Relaxed structures: SiGe5N8

One point defect at a time was put into SiGe5N8: N vacancy (site 1 of 8); N vacancy (site 4 of 8). The perfect cell has 28 atoms. Its lattice was held, and the atoms relaxed.

A neutral N vacancy (site 1 of 8) in SiGe5N8 (Pm), 28-atom cell, spin-polarized, relaxed in PBE (VASP):
27
Lattice="-6.1567 0 0 0 -8.0335 0 0 -4.0111 6.978" pbc="T T T"
N -5.387 -5.527 0.233
N -2.309 -5.763 0.346
Ge -3.863 -5.465 1.268
Ge -0.755 -5.465 1.268
Ge -3.838 -2.281 1.579
Ge -0.78 -2.281 1.579
N -5.387 -1.331 2.016
N -2.309 -1.3 2.09
N -3.843 -3.968 2.345
N -0.775 -3.968 2.345
N -3.883 -6.98 2.405
N -0.734 -6.98 2.405
Si -2.309 -7.705 2.716
Si -5.387 -7.817 2.845
Ge -3.828 -4.221 4.183
Ge -0.789 -4.221 4.183
N -5.387 -8.025 4.575
N -5.387 -5.057 4.714
N -2.309 -5.094 4.735
N -3.827 -10.532 4.861
N -0.79 -10.532 4.861
Ge -5.387 -9.71 5.361
Ge -2.309 -9.612 5.45
Ge -2.309 -6.837 5.547
Ge -5.387 -6.585 5.757
N -3.815 -6.676 6.722
N -0.803 -6.676 6.722

A neutral N vacancy (site 4 of 8) in SiGe5N8 (Pm), 28-atom cell, spin-polarized, relaxed in PBE (VASP):
27
Lattice="-6.1567 0 0 0 -8.0335 0 0 -4.0111 6.978" pbc="T T T"
N -5.391 -5.491 0.186
N -2.305 -5.491 0.186
Ge -3.848 -5.478 1.217
Ge -0.77 -5.517 1.212
Ge -3.848 -2.281 1.648
Ge -0.77 -2.267 1.568
N -5.386 -1.35 2.142
N -2.31 -1.35 2.142
N -3.848 -4.006 2.338
N -0.77 -4.003 2.275
N -3.848 -6.981 2.363
N -0.77 -7.002 2.366
Si -5.381 -7.774 2.853
Si -2.315 -7.774 2.853
Ge -0.77 -4.261 4.109
Ge -3.848 -4.285 4.162
N -5.368 -8.02 4.584
N -2.328 -8.02 4.584
N -5.406 -5.129 4.671
N -2.29 -5.129 4.671
N -3.848 -10.609 4.861
N -0.77 -10.606 4.855
Ge -5.386 -9.718 5.314
Ge -2.31 -9.718 5.314
Ge -5.453 -6.61 5.819
Ge -2.243 -6.61 5.819
N -3.848 -6.556 6.788
